Crystal record: Ba4MgCdBi4 (Cm)

Ba4MgCdBi4 was modelled from Ba2MgBi2 (Cmc21) by replacing 50% of the Mg by Cd in an ordered pattern.

Method
Structure relaxed by r2SCAN in our DFT code. Also run on that structure: the hybrid HSE06 (VASP). Relaxed separately: PBEsol (our DFT code) and the machine-learned potential SevenNet-l3i5.

Computing times, on virtual CPUs of a shared Intel Xeon server
Method | k-points | One run
r2SCAN (our DFT code) | 5×5×3 | 4.1 min on 1 CPU
PBEsol (our DFT code) | 5×5×3 | 2.4 min on 1 CPU
GLLB-SC (GPAW) | 5×5×3 | not given
HLE17 (VASP) | 5×5×3 | not given
RS-DDH (our DFT code) | 3×3×2 | 2.3 min on 2 CPUs
HSE06 (VASP) | 3×3×2 | not given
SevenNet-l3i5 | n/a | under 1 s on 1 CPU
One run is the wall time to compute the 10-atom cell from scratch, at fixed geometry with those k-points, plus any analysis of its bands, orbitals and charges, which differs between methods. One run of RS-DDH (our DFT code) leaves out the run for its permittivity.

Spin-orbit coupling is left out of the properties listed below, though the crystal holds Bi.

Structure
data_Ba4MgCdBi4
_symmetry_space_group_name_H-M 'Cm'
_symmetry_Int_Tables_number 8
_cell_length_a 18.755
_cell_length_b 5.02
_cell_length_c 8.599
_cell_angle_alpha 90
_cell_angle_beta 90.06
_cell_angle_gamma 90
loop_
_atom_site_label
_atom_site_fract_x
_atom_site_fract_y
_atom_site_fract_z
Cd1 0.5907 0 0.6486
Mg1 0.4077 0 0.1509
Ba1 0.9701 0 0.5015
Ba2 0.0321 0 0.9965
Ba3 0.7939 0 0.8299
Ba4 0.2052 0 0.3304
Bi1 0.8322 0 0.2307
Bi2 0.1699 0 0.7313
Bi3 0.5634 0 0.2888
Bi4 0.4348 0 0.7945

Properties
Band gap (eV): r2SCAN gives 0.53, HSE06 gives 0.66, PBEsol gives 0.24
Formation energy (eV/atom): r2SCAN gives −0.991, PBEsol gives −0.822, SevenNet-l3i5 gives −0.800
Volume per atom (Å³): r2SCAN gives 40.48, PBEsol gives 38.69, SevenNet-l3i5 gives 42.33
Bulk modulus (GPa): PBEsol gives 29, SevenNet-l3i5 gives 20
Harmonic-mean electron mass (m_e): r2SCAN gives 0.099
Harmonic-mean hole mass (m_e): r2SCAN gives 0.21

In r2SCAN the gap is direct; the valence edge is mainly Bi p.

Stability
At 0 K, r2SCAN finds no imaginary vibration at the zone centre.